Relaxed structures: PdCoPt3Ni3

The amount of Cu in PdCoPt3Ni3 was varied, by putting it in place of one Pt atom (next to 4 Ni, 4 Pd and 4 Pt) in cells of 32 and 16 atoms. In each cell the atoms and the lattice relaxed.

Cu substituting for Pt (next to 4 Ni, 4 Pd and 4 Pt) in PdCoPt3Ni3 (P-4m2), 8.33% Cu, spin-polarized, relaxed in PBEsol (VASP):
{"group": "I-4m2", "cell": {"a": 7.401, "c": 14.818}, "sites": [["Co", "8h", 0.2495, 0.2505, 0.25], ["Cu", "2a", 0, 0, 0], ["Ni", "2c", 0, 0.5, 0.25], ["Ni", "2d", 0, 0.5, 0.75], ["Ni", "4e", 0, 0, 0.2503], ["Ni", "8i", 0, 0.2503, 0.1338], ["Ni", "8i", 0, 0.2509, 0.633], ["Pd", "8g", 0.2451, 0.2451, 0], ["Pt", "2b", 0, 0, 0.5], ["Pt", "4f", 0, 0.5, 0.5011], ["Pt", "8i", 0, 0.2474, 0.8659], ["Pt", "8i", 0, 0.2505, 0.3663]]}

Cu substituting for Pt (next to 4 Ni, 4 Pd and 4 Pt) in PdCoPt3Ni3 (P-4m2), 16.7% Cu, spin-polarized, relaxed in PBEsol (VASP):
{"group": "I-42m", "cell": {"a": 5.21, "c": 14.822}, "sites": [["Co", "4d", 0, 0.5, 0.25], ["Cu", "2a", 0, 0, 0], ["Ni", "4e", 0, 0, 0.2498], ["Ni", "8i", 0.2492, 0.2492, 0.6329], ["Pd", "4c", 0, 0.5, 0], ["Pt", "2b", 0, 0, 0.5], ["Pt", "8i", 0.2475, 0.2475, 0.8669]]}
